Relaxed structures: Ti2Ge

In Ti2Ge, one Ge atom in 8 was replaced by Al or In. All runs used one cell of 24 atoms, in which the atoms and the lattice relaxed.

Ti2Ge (I4/mcm), relaxed in r2SCAN+SOC:
{"group": "I4/mcm", "cell": {"a": 6.184, "c": 5.064}, "sites": [["Ge", "4a", 0, 0, 0.25], ["Ti", "8h", 0.1517, 0.3483, 0]]}

Ti2Ge (I4/mcm), relaxed in HISS:
{"group": "I4/mcm", "cell": {"a": 6.148, "c": 4.999}, "sites": [["Ge", "4a", 0, 0, 0.25], ["Ti", "8h", 0.1517, 0.3483, 0]]}

Al substituting for Ge in Ti2Ge (I4/mcm), 1 in 8, relaxed in r2SCAN:
{"group": "I422", "cell": {"a": 8.777, "c": 10.115}, "sites": [["Al", "2a", 0, 0, 0], ["Ge", "2b", 0, 0, 0.5], ["Ge", "4c", 0, 0.5, 0], ["Ge", "4d", 0, 0.5, 0.25], ["Ge", "4e", 0, 0, 0.246], ["Ti", "16k", 0.0972, 0.2495, 0.3756], ["Ti", "16k", 0.1002, 0.2519, 0.8743]]}

Al substituting for Ge in Ti2Ge (I4/mcm), 1 in 8, relaxed in PBEsol:
{"group": "I422", "cell": {"a": 8.696, "c": 10.078}, "sites": [["Al", "2a", 0, 0, 0], ["Ge", "2b", 0, 0, 0.5], ["Ge", "4c", 0, 0.5, 0], ["Ge", "4d", 0, 0.5, 0.25], ["Ge", "4e", 0, 0, 0.2463], ["Ti", "16k", 0.0976, 0.2496, 0.3755], ["Ti", "16k", 0.1007, 0.2521, 0.874]]}

Al substituting for Ge in Ti2Ge (I4/mcm), 1 in 8, relaxed in r2SCAN+SOC:
{"group": "I422", "cell": {"a": 8.778, "c": 10.111}, "sites": [["Al", "2a", 0, 0, 0], ["Ge", "2b", 0, 0, 0.5], ["Ge", "4c", 0, 0.5, 0], ["Ge", "4d", 0, 0.5, 0.25], ["Ge", "4e", 0, 0, 0.246], ["Ti", "16k", 0.0972, 0.2495, 0.3756], ["Ti", "16k", 0.1003, 0.2519, 0.8743]]}

Al substituting for Ge in Ti2Ge (I4/mcm), 1 in 8, relaxed in HISS:
{"group": "I422", "cell": {"a": 8.727, "c": 9.983}, "sites": [["Al", "2a", 0, 0, 0], ["Ge", "2b", 0, 0, 0.5], ["Ge", "4c", 0, 0.5, 0], ["Ge", "4d", 0, 0.5, 0.25], ["Ge", "4e", 0, 0, 0.2465], ["Ti", "16k", 0.0973, 0.2495, 0.3759], ["Ti", "16k", 0.1004, 0.2519, 0.8745]]}

Al substituting for Ge in Ti2Ge (I4/mcm), 1 in 8, relaxed in HSE06:
{"group": "I422", "cell": {"a": 8.761, "c": 10.045}, "sites": [["Al", "2a", 0, 0, 0], ["Ge", "2b", 0, 0, 0.5], ["Ge", "4c", 0, 0.5, 0], ["Ge", "4d", 0, 0.5, 0.25], ["Ge", "4e", 0, 0, 0.2464], ["Ti", "16k", 0.0975, 0.2495, 0.3759], ["Ti", "16k", 0.1005, 0.2518, 0.8746]]}

In substituting for Ge in Ti2Ge (I4/mcm), 1 in 8, relaxed in r2SCAN:
{"group": "I422", "cell": {"a": 8.807, "c": 10.233}, "sites": [["Ge", "2b", 0, 0, 0.5], ["Ge", "4c", 0, 0.5, 0], ["Ge", "4d", 0, 0.5, 0.25], ["Ge", "4e", 0, 0, 0.2527], ["In", "2a", 0, 0, 0], ["Ti", "16k", 0.0969, 0.2503, 0.3739], ["Ti", "16k", 0.1016, 0.2551, 0.868]]}

In substituting for Ge in Ti2Ge (I4/mcm), 1 in 8, relaxed in PBEsol:
{"group": "I422", "cell": {"a": 8.722, "c": 10.196}, "sites": [["Ge", "2b", 0, 0, 0.5], ["Ge", "4c", 0, 0.5, 0], ["Ge", "4d", 0, 0.5, 0.25], ["Ge", "4e", 0, 0, 0.2526], ["In", "2a", 0, 0, 0], ["Ti", "16k", 0.0972, 0.2503, 0.3742], ["Ti", "16k", 0.1021, 0.2551, 0.8679]]}

In substituting for Ge in Ti2Ge (I4/mcm), 1 in 8, relaxed in r2SCAN+SOC:
{"group": "I422", "cell": {"a": 8.81, "c": 10.225}, "sites": [["Ge", "2b", 0, 0, 0.5], ["Ge", "4c", 0, 0.5, 0], ["Ge", "4d", 0, 0.5, 0.25], ["Ge", "4e", 0, 0, 0.2527], ["In", "2a", 0, 0, 0], ["Ti", "16k", 0.0969, 0.2503, 0.3739], ["Ti", "16k", 0.1017, 0.255, 0.8679]]}

In substituting for Ge in Ti2Ge (I4/mcm), 1 in 8, relaxed in HISS:
{"group": "I422", "cell": {"a": 8.767, "c": 10.089}, "sites": [["Ge", "2b", 0, 0, 0.5], ["Ge", "4c", 0, 0.5, 0], ["Ge", "4d", 0, 0.5, 0.25], ["Ge", "4e", 0, 0, 0.2529], ["In", "2a", 0, 0, 0], ["Ti", "16k", 0.0972, 0.2504, 0.3721], ["Ti", "16k", 0.1015, 0.2548, 0.8664]]}

In substituting for Ge in Ti2Ge (I4/mcm), 1 in 8, relaxed in HSE06:
{"group": "I422", "cell": {"a": 8.8, "c": 10.155}, "sites": [["Ge", "2b", 0, 0, 0.5], ["Ge", "4c", 0, 0.5, 0], ["Ge", "4d", 0, 0.5, 0.25], ["Ge", "4e", 0, 0, 0.2529], ["In", "2a", 0, 0, 0], ["Ti", "16k", 0.0973, 0.2505, 0.3718], ["Ti", "16k", 0.1017, 0.2548, 0.8661]]}
